Mg4ZnS5 (R3m)

Mg4ZnS5 was modelled from Cd4ZnS5 (R3m) by replacing Cd by Mg.

r2SCAN: meta-GGA DFT (our DFT code), gave the structure
HSE06: hybrid DFT (our DFT code), at the r2SCAN geometry
PBEsol: plane-wave DFT (our DFT code), relaxed for itself

Computing times, on virtual CPUs of a shared AMD EPYC server
Method | k-points | One run
r2SCAN (our DFT code) | 8×8×8 | 3.3 min on 1 CPU
PBEsol (our DFT code) | 8×8×8 | 1.8 min on 1 CPU
TM (VASP) | 8×8×8 | not given
r2SCAN+D4 (our DFT code) | 8×8×8 | 83 s on 1 CPU
HSE06 (our DFT code) | 5×5×5 | 1.7 min on 4 CPUs
PBEsol0 (VASP) | 5×5×5 | not given
One run is the wall time to compute the 10-atom cell from scratch, at fixed geometry with those k-points, plus any analysis of its bands, orbitals and charges, which differs between methods.

The formation energy's elemental references include the S8 molecule.

Property | r2SCAN | HSE06 | PBEsol
Band gap (eV) | 3.29 | 3.88 | 2.62
Formation energy (eV/atom) | −1.521 | n/a | −1.292
Volume per atom (Å³) | 22.04 | n/a | 21.86
Mean static permittivity | 6.8 | n/a | 7.2
Harmonic-mean electron mass (m_e) | 0.268 | n/a | 0.234

In r2SCAN the gap is direct; the valence edge is mainly S p; the conduction edge is mainly Zn s and S s.

At 0 K, r2SCAN finds no imaginary vibration at the zone centre.

data_Mg4ZnS5
_symmetry_space_group_name_H-M 'R3m'
_symmetry_Int_Tables_number 160
_cell_length_a 3.962
_cell_length_b 3.962
_cell_length_c 48.64
_cell_angle_alpha 90
_cell_angle_beta 90
_cell_angle_gamma 120
loop_
_atom_site_label
_atom_site_fract_x
_atom_site_fract_y
_atom_site_fract_z
S1 0 0 0.9502
S2 0 0 0.7524
S3 0 0 0.5492
S4 0 0 0.3513
S5 0 0 0.153
Zn1 0 0 0.201
Mg1 0 0 0.0006
Mg2 0 0 0.8028
Mg3 0 0 0.5996
Mg4 0 0 0.4017

Mg has 4 S at 2.43 to 2.45 Å; Zn has 4 S at 2.33 to 2.40 Å.